Relaxed structures: UIrAl

In UIrAl, every U atom was replaced by Sc, Y or Lu. Each began in the structure of UIrAl, and the atoms and the lattice relaxed within its symmetry.

UIrAl (P-62m), spin-polarized, relaxed in PBEsol (VASP):
{"group": "P-62m", "cell": {"a": 6.799, "c": 4.076}, "sites": [["Al", "3g", 0, 0.2366, 0.5], ["Ir", "1a", 0, 0, 0], ["Ir", "2d", "1/3", "2/3", 0.5], ["U", "3f", 0, 0.5764, 0]]}

UIrAl (P-62m), spin-polarized, relaxed in LDA (our DFT code):
{"group": "P-62m", "cell": {"a": 6.749, "c": 4.054}, "sites": [["Al", "3g", 0, 0.2366, 0.5], ["Ir", "1a", 0, 0, 0], ["Ir", "2d", "1/3", "2/3", 0.5], ["U", "3f", 0, 0.5761, 0]]}

UIrAl (P-62m), spin-polarized, relaxed in N12 (VASP):
{"group": "P-62m", "cell": {"a": 6.844, "c": 4.085}, "sites": [["Al", "3g", 0, 0.235, 0.5], ["Ir", "1a", 0, 0, 0], ["Ir", "2d", "1/3", "2/3", 0.5], ["U", "3f", 0, 0.5761, 0]]}

UIrAl (P-62m), spin-polarized, relaxed in r2SCAN (our DFT code) (doubtful):
{"group": "P-62m", "cell": {"a": 6.881, "c": 4.143}, "sites": [["Al", "3g", 0, 0.2325, 0.5], ["Ir", "1a", 0, 0, 0], ["Ir", "2d", "1/3", "2/3", 0.5], ["U", "3f", 0, 0.5708, 0]]}

ScIrAl (P-62m), relaxed in LDA (our DFT code):
{"group": "P-62m", "cell": {"a": 6.756, "c": 3.727}, "sites": [["Al", "3g", 0, 0.2513, 0.5], ["Ir", "1a", 0, 0, 0], ["Ir", "2d", "1/3", "2/3", 0.5], ["Sc", "3f", 0, 0.5903, 0]]}

ScIrAl (P-62m), relaxed in N12 (VASP):
{"group": "P-62m", "cell": {"a": 6.805, "c": 3.737}, "sites": [["Al", "3g", 0, 0.2514, 0.5], ["Ir", "1a", 0, 0, 0], ["Ir", "2d", "1/3", "2/3", 0.5], ["Sc", "3f", 0, 0.5907, 0]]}

ScIrAl (P-62m), relaxed in r2SCAN (our DFT code):
{"group": "P-62m", "cell": {"a": 6.809, "c": 3.825}, "sites": [["Al", "3g", 0, 0.2487, 0.5], ["Ir", "1a", 0, 0, 0], ["Ir", "2d", "1/3", "2/3", 0.5], ["Sc", "3f", 0, 0.5901, 0]]}

YIrAl (P-62m), relaxed in PBEsol (VASP):
{"group": "P-62m", "cell": {"a": 6.994, "c": 3.972}, "sites": [["Al", "3g", 0, 0.2419, 0.5], ["Ir", "1a", 0, 0, 0], ["Ir", "2d", "1/3", "2/3", 0.5], ["Y", "3f", 0, 0.5855, 0]]}

YIrAl (P-62m), relaxed in LDA (our DFT code):
{"group": "P-62m", "cell": {"a": 6.939, "c": 3.939}, "sites": [["Al", "3g", 0, 0.2419, 0.5], ["Ir", "1a", 0, 0, 0], ["Ir", "2d", "1/3", "2/3", 0.5], ["Y", "3f", 0, 0.5851, 0]]}

YIrAl (P-62m), relaxed in N12 (VASP):
{"group": "P-62m", "cell": {"a": 6.993, "c": 3.959}, "sites": [["Al", "3g", 0, 0.2423, 0.5], ["Ir", "1a", 0, 0, 0], ["Ir", "2d", "1/3", "2/3", 0.5], ["Y", "3f", 0, 0.5859, 0]]}

YIrAl (P-62m), relaxed in r2SCAN (our DFT code):
{"group": "P-62m", "cell": {"a": 6.979, "c": 4.071}, "sites": [["Al", "3g", 0, 0.2375, 0.5], ["Ir", "1a", 0, 0, 0], ["Ir", "2d", "1/3", "2/3", 0.5], ["Y", "3f", 0, 0.5851, 0]]}

LuIrAl (P-62m), relaxed in LDA (our DFT code):
{"group": "P-62m", "cell": {"a": 6.851, "c": 3.867}, "sites": [["Al", "3g", 0, 0.2462, 0.5], ["Ir", "1a", 0, 0, 0], ["Ir", "2d", "1/3", "2/3", 0.5], ["Lu", "3f", 0, 0.5879, 0]]}

LuIrAl (P-62m), relaxed in N12 (VASP):
{"group": "P-62m", "cell": {"a": 6.913, "c": 3.921}, "sites": [["Al", "3g", 0, 0.2453, 0.5], ["Ir", "1a", 0, 0, 0], ["Ir", "2d", "1/3", "2/3", 0.5], ["Lu", "3f", 0, 0.5881, 0]]}

YIrAl (P-62m), held on the lattice of UIrAl, relaxed in PBEsol (VASP):
{"group": "P-62m", "cell": {"a": 6.799, "c": 4.076}, "sites": [["Al", "3g", 0, 0.2389, 0.5], ["Ir", "1a", 0, 0, 0], ["Ir", "2d", "1/3", "2/3", 0.5], ["Y", "3f", 0, 0.5837, 0]]}

YIrAl (P-62m), held on the lattice of UIrAl, relaxed in LDA (our DFT code):
{"group": "P-62m", "cell": {"a": 6.749, "c": 4.054}, "sites": [["Al", "3g", 0, 0.2388, 0.5], ["Ir", "1a", 0, 0, 0], ["Ir", "2d", "1/3", "2/3", 0.5], ["Y", "3f", 0, 0.5835, 0]]}

YIrAl (P-62m), held on the lattice of UIrAl, relaxed in N12 (VASP):
{"group": "P-62m", "cell": {"a": 6.845, "c": 4.085}, "sites": [["Al", "3g", 0, 0.2387, 0.5], ["Ir", "1a", 0, 0, 0], ["Ir", "2d", "1/3", "2/3", 0.5], ["Y", "3f", 0, 0.5842, 0]]}

YIrAl (P-62m), held on the lattice of UIrAl, relaxed in r2SCAN (our DFT code):
{"group": "P-62m", "cell": {"a": 6.881, "c": 4.143}, "sites": [["Al", "3g", 0, 0.2366, 0.5], ["Ir", "1a", 0, 0, 0], ["Ir", "2d", "1/3", "2/3", 0.5], ["Y", "3f", 0, 0.5846, 0]]}
